Tetragonal Cu6SnGe from first principles

Cu6SnGe was derived from Ni6InGe (P4/mmm) by replacing Ni by Cu, then replacing In by Sn.

How was it computed?
We optimised the atoms and lattice with plane-wave r2SCAN in our DFT code, keeping the symmetry. For comparison we relaxed it with the hybrid HSE06 (our DFT code), PBEsol (our DFT code) and the machine-learned potential PET-OMat-S.

Computing times, on virtual CPUs of a shared AMD EPYC server
Method | k-points | One run
r2SCAN (our DFT code) | 10×10×5 | 55 s on 1 CPU
r2SCAN (VASP) | 10×10×5 | not given
PBEsol (our DFT code) | 10×10×5 | 37 s on 1 CPU
r2SCAN+rVV10 (our DFT code) | 10×10×5 | 42 s on 1 CPU
rMS-RPBEl (VASP) | 10×10×5 | not given
HSE06 (our DFT code) | 8×8×4 | 50 s on 6 CPUs
HISS (our DFT code) | 8×8×4 | 52 s on 6 CPUs
PET-OMat-S | n/a | under 1 s on 1 CPU
One run is the wall time to compute the 8-atom cell from scratch, at fixed geometry with those k-points, plus any analysis of its bands, orbitals and charges, which differs between methods.

HSE06 tends to make a metal's bands too wide and its moments too large, so a GGA is often nearer to measurement. The density of states is a broadened average over interpolated bands, and can be 20% or more from the value at the Fermi level itself.

Where are the atoms?
Tetragonal, P4/mmm (No. 123), with a = 3.767 Å, c = 7.444 Å
Cu 1a (0, 0, 0), 1b (0, 0, 1/2), 4i (0, 1/2, 0.263)
Ge 1d (1/2, 1/2, 1/2)
Sn 1c (1/2, 1/2, 0)

What does the calculation predict?
Property | r2SCAN | HSE06 | PBEsol | PET-OMat-S
Formation energy (eV/atom) | 0.060 | 0.001 | 0.008 | 0.033
Volume per atom (Å³) | 13.21 | 13.62 | 13.03 | 13.66
Bulk modulus (GPa) | n/a | 108 | 138 | 113
Density of states at E_F (states/eV per atom) | 0.30 | 0.23 | 0.32 | n/a
Shear modulus (GPa) | n/a | n/a | 45 | 30
Debye temperature from elasticity (K) | n/a | n/a | 318 | 262
Highest phonon at Γ (cm⁻¹) | n/a | 201 | 217 | 200

It has no band gap in r2SCAN. It has none in HSE06 or HISS either.

What is known of its stability?
At 0 K, PBEsol finds no imaginary vibration at the zone centre. In r2SCAN it is unstable against its elements.